Orthorhombic MgCu2SiTeS3 from first principles

This crystal was built from MgCu2SiS4 (Pmn21) by replacing 25% of the S by Te in an ordered pattern.

The geometry is from HSE06 (VASP, 500 eV cutoff) under symmetry constraints. Values from r2SCAN (VASP) and the machine-learned potential MACE-MPA-0 follow a separate relaxation.

Computing times, on virtual CPUs of a shared AMD EPYC server
Method | k-points | One run
HSE06 (VASP) | 2×2×2 | 5.2 min on 16 CPUs
r2SCAN (VASP) | 3×4×4 | 4.1 min on 12 CPUs
mBJ (VASP) | 3×4×4 | 24 min on 2 CPUs
MACE-MPA-0 | n/a | under 1 s on 1 CPU
One run is the wall time to compute the 16-atom cell from scratch, at fixed geometry with those k-points, plus any analysis of its bands, orbitals and charges, which differs between methods. Semilocal runs correct the energies, forces and stresses of HSE06 (VASP) for a coarse k-mesh, and a single run's time leaves them out.

Spin-orbit coupling is left out of the properties listed below, though the crystal holds Te. The formation energy's elemental references include the S8 molecule. The HSE06 k-mesh is coarse, which can put its gap about 0.1 eV off.

data_MgCu2SiTeS3
_symmetry_space_group_name_H-M 'Pmn21'
_symmetry_Int_Tables_number 31
_cell_length_a 7.821
_cell_length_b 6.536
_cell_length_c 6.51
_cell_angle_alpha 90
_cell_angle_beta 90
_cell_angle_gamma 90
loop_
_atom_site_label
_atom_site_fract_x
_atom_site_fract_y
_atom_site_fract_z
Mg1 0 0.698 0.4988
Si1 0 0.3305 0.0324
S1 0 0.6457 0.1213
Te1 0 0.3065 0.6516
S2 0.2222 0.1645 0.1347
Cu1 0.2745 0.1644 0.4867

Mg has 3 S at 2.48 to 2.51 and 1 Te at 2.75 Å; Si has 3 S at 2.14 to 2.15 and 1 Te at 2.48 Å; Cu has 3 S at 2.33 to 2.36 and 1 Te at 2.57 Å.

Property | HSE06 | r2SCAN | MACE-MPA-0
Band gap (eV) | 2.32 | 1.64 | n/a
Formation energy (eV/atom) | −0.693 | −0.685 | −0.562
Volume per atom (Å³) | 20.80 | 20.53 | 21.22
Bulk modulus (GPa) | n/a | n/a | 59
Harmonic-mean electron mass (m_e) | n/a | 0.259 | n/a

Local-orbital PBEsol in the program GPAW disagrees on the band gap, giving 1.03 eV.

At 0 K, MACE-MPA-0 finds no imaginary vibration in a supercell of 64 atoms. Its HSE06 energy of mixing from MgCu2SiS4 and MgCu2SiTe4 in the Pmn21 structure is +47 meV/atom.